Crystal record: SnReSe4 (P3m1)

SnReSe4 was modelled from SnMoS4 (P3m1; itself made from SnS2 by substitution) by replacing Mo by Re, then replacing S by Se.

VASP relaxed the cell in rev-vdW-DF2, with PBE PAW potentials (Se, Sn_d, Re), a 450 eV cutoff, Gaussian smearing of 0.1 eV.

Computing times, on virtual CPUs of a shared server
Method | k-points | One run
rev-vdW-DF2 (VASP) | 12×12×3 | 3 min on 4 CPUs
One run is the wall time to compute the 6-atom cell from scratch, at fixed geometry with those k-points, plus any analysis of its bands, orbitals and charges, which differs between methods.

A machine-learned potential finds that this structure, once disturbed, distorts and gains at least 139 meV per atom. The density of states is a broadened average over interpolated bands, and can be 20% or more from the value at the Fermi level itself. The spins were started parallel, and another order may lie lower.

The crystal is trigonal (P3m1). Its primitive cell in extended XYZ format, in Å:
6
Lattice="3.6912 0 0 -1.8456 3.1967 0 0 0 11.9718" pbc="T T T"
Se 1.846 1.066 9.103
Se 0 2.131 2.956
Se 0 0 0.107
Se 0 0 5.787
Re 1.846 1.066 1.534
Sn 0 2.131 7.449

Property | rev-vdW-DF2
Formation energy (eV/atom) | −0.089
Spin moment per atom (μB) | 0.15
Volume per atom (Å³) | 23.54
Density of states at E_F (states/eV per atom) | 0.50

It has no band gap in rev-vdW-DF2, and the states at the Fermi level are mainly Re d and Se p.